TaMo2Se3S3 (Cm)

This crystal was modelled from TaMo2Se6 (Cm; itself made from MoSe2 by substitution) by replacing 50% of the Se by S in an ordered pattern.

Method
The geometry is from r2SCAN+D3(BJ) (VASP, 450 eV cutoff) under symmetry constraints. Values from rev-vdW-DF2 (VASP) follow a separate relaxation.

Computing times, on virtual CPUs of a shared AMD EPYC server
Method | k-points | One run
r2SCAN+D3(BJ) (VASP) | 10×5×10 | not given
r2SCAN+D3(BJ) (GPAW) | 10×5×10 | 14 min on 8 CPUs
rev-vdW-DF2 (VASP) | 10×5×10 | not given
OFR2 (VASP) | 10×5×10 | not given
One run is the wall time to compute the 9-atom cell from scratch, at fixed geometry with those k-points, plus any analysis of its bands, orbitals and charges, which differs between methods.

The formation energy's elemental references include the S8 molecule. The density of states is a broadened average over interpolated bands, and can be 20% or more from the value at the Fermi level itself.

Structure
data_TaMo2Se3S3
_symmetry_space_group_name_H-M 'Cm'
_symmetry_Int_Tables_number 8
_cell_length_a 17.129
_cell_length_b 3.3
_cell_length_c 6.527
_cell_angle_alpha 90
_cell_angle_beta 106.07
_cell_angle_gamma 90
loop_
_atom_site_label
_atom_site_fract_x
_atom_site_fract_y
_atom_site_fract_z
S1 0.8643 0 0.7674
Se1 0.9178 0 0.2721
Se2 0.1972 0 0.734
S2 0.2487 0 0.2397
Se3 0.5243 0 0.7306
S3 0.5802 0 0.2432
Mo1 0.7803 0 0.0035
Mo2 0.4433 0 0.0039
Ta1 0.1103 0 0.0027

Properties
Formation energy (eV/atom): r2SCAN+D3(BJ) gives −0.961, rev-vdW-DF2 gives −0.903
Volume per atom (Å³): r2SCAN+D3(BJ) gives 19.70, rev-vdW-DF2 gives 19.64
Density of states within 0.4 eV of E_F (states/eV per atom): r2SCAN+D3(BJ) gives 0.30, rev-vdW-DF2 gives 0.36

It has no band gap in r2SCAN+D3(BJ), and the states at the Fermi level are mainly Mo d and Ta d.